Crystal record: CsAg2I2Br (Cmcm)

CsAg2I2Br was derived from CsCu2Br3 (Cmcm) by replacing Cu by Ag, then replacing 66.7% of the Br by Cl in an ordered pattern, then replacing Cl by I.

VASP relaxed the cell in r2SCAN, with PBE PAW potentials (Br, Ag, I, Cs_sv), a 450 eV cutoff, Gaussian smearing of 0.02 eV. That geometry also served for the hybrid HSE06 (Quantum ESPRESSO). A copy was also relaxed with PBEsol (VASP).

Computing times, on virtual CPUs of a shared Intel Xeon server
Method | k-points | One run
r2SCAN (VASP) | 3×3×4 | not given
r2SCAN (GPAW) | 3×3×4 | 7 min on 8 CPUs
PBEsol (VASP) | 3×3×4 | not given
HSE06 (Quantum ESPRESSO) | 2×2×2 | not given
One run is the wall time to compute the 12-atom cell from scratch, at fixed geometry with those k-points, plus any analysis of its bands, orbitals and charges, which differs between methods.

Spin-orbit coupling is left out of the properties listed below, though the crystal holds I. The formation energy's elemental references include the Br2 molecule and the I2 molecule.

{"space_group": "Cmcm (No. 63)", "abc_angstrom": [11.411, 14.274, 5.869], "angles": [90, 90, 90], "sites": [["Ag", "8e", 0.1731, 0, 0], ["Br", "4c", 0, 0.1022, 0.25], ["I", "8g", 0.207, 0.3636, 0.25], ["Cs", "4c", 0, 0.7202, 0.25]]}

Cs has 2 Br at 3.88 and 6 I at 3.92 to 3.95 Å.

Band gap (eV): r2SCAN gives 2.74, HSE06 gives 3.38, PBEsol gives 2.20
Formation energy (eV/atom): r2SCAN gives −0.985, PBEsol gives −0.852
Volume per atom (Å³): r2SCAN gives 39.83, PBEsol gives 37.34
Harmonic-mean electron mass (m_e): r2SCAN gives 0.347, PBEsol gives 0.292
Harmonic-mean hole mass (m_e): PBEsol gives 0.92

In r2SCAN the gap is direct; the valence edge is mainly I p and Ag d. The machine-learned potential SevenNet-l3i5 disagrees on the volume per atom, giving 42.86 Å³.

At 0 K, the machine-learned potential SevenNet-l3i5 finds no imaginary vibration in a supercell of 24 atoms.